Relaxed structures: Au5GaSn4

One point defect at a time was put into Au5GaSn4: Au vacancy (site 4 of 5); Sn-on-Au antisite (site 5 of 5). The perfect cell has 30 atoms. Its lattice was held, and the atoms relaxed.

Au5GaSn4 (P1), relaxed in r2SCAN:
30
Lattice="0.9025 -6.1876 -5.9131 1.0234 -6.5636 6.1019 -8.2369 -0.8794 5.3738" pbc="T T T"
Au 0.648 -5.292 -3.154
Sn -2.088 -5.503 -2.766
Au 0.897 -8.963 -1.958
Sn -0.081 -2.702 -1.511
Sn -4.936 -6.945 -0.941
Sn 0.595 -6.484 -0.519
Au -2.195 -6.746 -0.263
Sn -2.959 -4.008 0.332
Sn 0.769 -10.153 0.637
Au -5.71 -4.559 0.589
Au -1.981 -10.704 0.894
Au -0.178 -4.098 1.011
Au -5.429 -8.303 1.65
Ga -2.793 -8.274 1.702
Au -3.626 -1.697 1.767
Ga -0.99 -1.668 1.819
Au 0.103 -7.842 2.072
Au -2.057 -5.711 2.642
Sn -4.794 -5.922 3.03
Sn 0.738 -5.461 3.452
Au -5.537 -3.236 3.533
Au -1.808 -9.381 3.839
Sn -4.589 -9.726 4.168
Sn -2.787 -3.12 4.285
Sn -2.11 -6.902 5.278
Au -4.901 -7.165 5.534
Au 0.631 -6.704 5.956
Sn -5.665 -4.427 6.128
Ga -5.498 -8.693 7.498
Au -4.763 -6.129 8.439

A neutral Au vacancy (site 4 of 5) in Au5GaSn4 (P1), 30-atom cell, relaxed in r2SCAN:
29
Lattice="0.9025 -6.1876 -5.9131 1.0234 -6.5636 6.1019 -8.2369 -0.8794 5.3738" pbc="T T T"
Au 0.596 -5.236 -3.125
Sn -2.154 -5.516 -2.968
Au 0.928 -8.991 -1.992
Sn -0.119 -2.77 -1.511
Sn -5.076 -7.107 -0.621
Au -2.323 -6.809 -0.516
Sn 0.461 -6.509 -0.519
Sn -2.908 -4.124 0.286
Sn 0.819 -10.149 0.611
Au -5.697 -4.51 0.658
Au -1.985 -10.649 0.871
Au -0.156 -4.082 1.04
Ga -2.676 -8.172 1.658
Au -5.322 -8.411 1.827
Au -3.537 -1.828 1.81
Ga -0.873 -1.58 1.774
Au 0.041 -7.918 2.105
Au -1.943 -5.746 2.744
Sn -4.753 -5.878 2.986
Au -5.567 -3.148 3.517
Au -1.916 -9.445 3.839
Sn -2.731 -3.253 4.213
Sn -4.653 -9.559 4.402
Sn -2.203 -6.974 5.387
Au -5.023 -7.047 5.541
Au 0.528 -6.673 5.791
Sn -5.618 -4.377 6.053
Ga -5.505 -8.524 7.554
Sn -7.265 -6.367 8.65

A neutral Au vacancy (site 4 of 5) in Au5GaSn4 (P1), 30-atom cell, relaxed in PBEsol:
29
Lattice="1.0371 -6.0643 -5.867 1.0075 -6.4501 6.0467 -8.2543 -0.7842 5.4354" pbc="T T T"
Au 0.744 -5.131 -3.129
Sn -1.976 -5.461 -2.714
Au 1.042 -8.857 -2.028
Sn -0.079 -2.694 -1.533
Sn -4.732 -6.752 -0.835
Sn 0.807 -6.343 -0.557
Au -1.957 -6.612 -0.127
Sn -2.924 -3.933 0.348
Sn 0.778 -9.934 0.624
Au -5.686 -4.387 0.715
Au -1.969 -10.621 0.95
Au -0.134 -4.045 1.037
Au -5.507 -8.016 1.644
Ga -2.865 -8.179 1.69
Au -3.809 -1.618 1.701
Ga -1.161 -1.669 1.817
Au -0.042 -7.65 2.017
Au -1.878 -5.523 2.699
Sn -4.629 -5.767 3.105
Au -5.545 -3.105 3.511
Au -1.839 -9.298 3.758
Sn -4.586 -9.302 4.349
Sn -2.788 -3.062 4.261
Sn -1.925 -6.791 5.204
Au -4.701 -6.842 5.762
Au 0.732 -6.584 6.018
Sn -5.706 -4.222 6.078
Ga -5.642 -8.409 7.535
Sn -7.19 -6.188 8.875

A neutral Sn-on-Au antisite (site 5 of 5) in Au5GaSn4 (P1), 30-atom cell, relaxed in r2SCAN:
30
Lattice="0.9025 -6.1876 -5.9131 1.0234 -6.5636 6.1019 -8.2369 -0.8794 5.3738" pbc="T T T"
Au 0.662 -5.24 -3.082
Sn -2.066 -5.595 -2.817
Au 0.843 -8.983 -1.948
Sn 0.112 -2.766 -1.479
Sn -4.931 -6.9 -1.039
Sn 0.628 -6.493 -0.502
Au -2.184 -6.694 -0.29
Sn -2.971 -4.061 0.435
Au -5.693 -4.621 0.59
Sn 0.819 -10.182 0.659
Au -1.977 -10.609 0.978
Au -0.21 -4.144 1.008
Ga -3.108 -8.242 1.493
Au -5.671 -8.281 1.583
Au -3.652 -1.685 1.685
Ga -1.052 -1.721 1.808
Au 0.272 -7.854 2.07
Au -2.017 -5.922 2.591
Sn -4.754 -5.962 3.022
Sn 0.688 -5.48 3.477
Au -5.402 -3.244 3.558
Sn -1.788 -9.276 3.693
Sn -4.737 -9.725 4.231
Sn -2.78 -3.042 4.404
Sn -2.084 -6.659 5.384
Au -4.865 -7.162 5.548
Au 0.683 -6.752 5.979
Sn -5.688 -4.439 6.166
Ga -5.362 -8.722 7.512
Au -4.811 -6.065 8.427

A neutral Sn-on-Au antisite (site 5 of 5) in Au5GaSn4 (P1), 30-atom cell, relaxed in PBEsol:
30
Lattice="1.0371 -6.0643 -5.867 1.0075 -6.4501 6.0467 -8.2543 -0.7842 5.4354" pbc="T T T"
Au 0.787 -5.088 -3.108
Sn -1.896 -5.485 -2.682
Au 0.95 -8.914 -2.054
Sn 0.133 -2.705 -1.429
Sn -4.685 -6.724 -0.916
Sn 0.838 -6.399 -0.608
Au -1.915 -6.544 -0.134
Sn -2.951 -3.937 0.484
Sn 0.895 -9.938 0.6
Au -5.642 -4.464 0.676
Au -1.865 -10.299 1.035
Au -0.158 -4.091 1.017
Au -5.644 -8.083 1.631
Ga -3.074 -7.974 1.595
Au -3.814 -1.585 1.681
Ga -1.193 -1.669 1.8
Au 0.01 -7.638 1.891
Au -1.961 -5.57 2.704
Sn -4.67 -5.85 3.14
Sn 0.823 -5.499 3.478
Au -5.438 -3.155 3.514
Sn -1.72 -9.083 3.737
Sn -4.65 -9.549 4.196
Sn -2.8 -3.029 4.302
Sn -1.998 -6.465 5.417
Au -4.742 -7.037 5.672
Au 0.781 -6.615 6.02
Sn -5.677 -4.304 6.156
Ga -5.622 -8.524 7.545
Au -4.739 -5.881 8.423
